Relaxed structures: Ge3C2S2

Biaxial strain was applied to Ge3C2S2 in the (0001) plane. Positive strain is tensile. Indices refer to the conventional cell of the ordered crystal (P3). The atoms and the rest of the lattice relaxed, so that the only stress is the imposed one.

Ge3C2S2 (P3), +1% biaxial strain in the (0001) plane, relaxed in r2SCAN (VASP):
{"group": "P3", "cell": {"a": 9.852, "c": 3.309}, "sites": [["C", "1c", "2/3", "1/3", 0.1762], ["C", "3d", 0.4021, 0.0382, 0.6776], ["Ge", "3d", 0.1651, 0.3939, 0.6761], ["Ge", "3d", 0.4924, 0.1336, 0.1776], ["S", "1b", "1/3", "2/3", 0.6448], ["S", "3d", 0.0571, 0.7597, 0.1755]]}

Ge3C2S2 (P3), +1% biaxial strain in the (0001) plane, relaxed in PBEsol (GPAW):
{"group": "P3", "cell": {"a": 9.672, "c": 3.309}, "sites": [["C", "1c", "2/3", "1/3", 0.1809], ["C", "3d", 0.3881, 0.0342, 0.6835], ["Ge", "3d", 0.1763, 0.3898, 0.6794], ["Ge", "3d", 0.4864, 0.1277, 0.1833], ["S", "1b", "1/3", "2/3", 0.5876], ["S", "3d", 0.0347, 0.7405, 0.178]]}

Ge3C2S2 (P3), +2% biaxial strain in the (0001) plane, relaxed in r2SCAN (VASP):
{"group": "P3", "cell": {"a": 9.949, "c": 3.307}, "sites": [["C", "1c", "2/3", "1/3", 0.1764], ["C", "3d", 0.407, 0.0388, 0.6773], ["Ge", "3d", 0.1625, 0.3971, 0.6761], ["Ge", "3d", 0.4955, 0.1343, 0.1773], ["S", "1b", "1/3", "2/3", 0.6463], ["S", "3d", 0.0648, 0.7643, 0.1756]]}

Ge3C2S2 (P3), +2% biaxial strain in the (0001) plane, relaxed in PBEsol (GPAW):
{"group": "P3", "cell": {"a": 9.768, "c": 3.307}, "sites": [["C", "1c", "2/3", "1/3", 0.1803], ["C", "3d", 0.3923, 0.0352, 0.683], ["Ge", "3d", 0.1733, 0.3922, 0.6792], ["Ge", "3d", 0.4884, 0.1293, 0.1829], ["S", "1b", "1/3", "2/3", 0.5923], ["S", "3d", 0.0421, 0.7453, 0.1778]]}

Ge3C2S2 (P3), +3% biaxial strain in the (0001) plane, relaxed in r2SCAN (VASP):
{"group": "P3", "cell": {"a": 10.047, "c": 3.306}, "sites": [["C", "1c", "2/3", "1/3", 0.1765], ["C", "3d", 0.4121, 0.0394, 0.6775], ["Ge", "3d", 0.1598, 0.4004, 0.6762], ["Ge", "3d", 0.4986, 0.1349, 0.1775], ["S", "1b", "1/3", "2/3", 0.6441], ["S", "3d", 0.0726, 0.7691, 0.1757]]}

Ge3C2S2 (P3), +3% biaxial strain in the (0001) plane, relaxed in PBEsol (GPAW):
{"group": "P3", "cell": {"a": 9.863, "c": 3.305}, "sites": [["C", "1c", "2/3", "1/3", 0.1802], ["C", "3d", 0.3969, 0.0362, 0.6826], ["Ge", "3d", 0.1703, 0.3948, 0.6791], ["Ge", "3d", 0.4908, 0.1306, 0.1825], ["S", "1b", "1/3", "2/3", 0.5954], ["S", "3d", 0.0497, 0.7502, 0.1777]]}

Ge3C2S2 (P3), +3% biaxial strain in the (0001) plane, other dimensions held, relaxed in r2SCAN (VASP):
{"group": "P3", "cell": {"a": 10.047, "c": 3.312}, "sites": [["C", "1c", "2/3", "1/3", 0.1763], ["C", "3d", 0.4123, 0.0395, 0.6779], ["Ge", "3d", 0.1597, 0.4005, 0.6764], ["Ge", "3d", 0.4987, 0.1349, 0.178], ["S", "1b", "1/3", "2/3", 0.6407], ["S", "3d", 0.073, 0.7692, 0.1758]]}

Ge3C2S2 (P3), +3% biaxial strain in the (0001) plane, other dimensions held, relaxed in PBEsol (GPAW):
{"group": "P3", "cell": {"a": 9.863, "c": 3.313}, "sites": [["C", "1a", 0, 0, 0.1803], ["C", "3d", 0.2969, 0.0275, 0.6827], ["Ge", "3d", 0.2027, 0.0269, 0.1825], ["Ge", "3d", 0.5034, 0.0615, 0.6791], ["S", "1c", "2/3", "1/3", 0.5946], ["S", "3d", 0.0335, 0.6164, 0.1777]]}
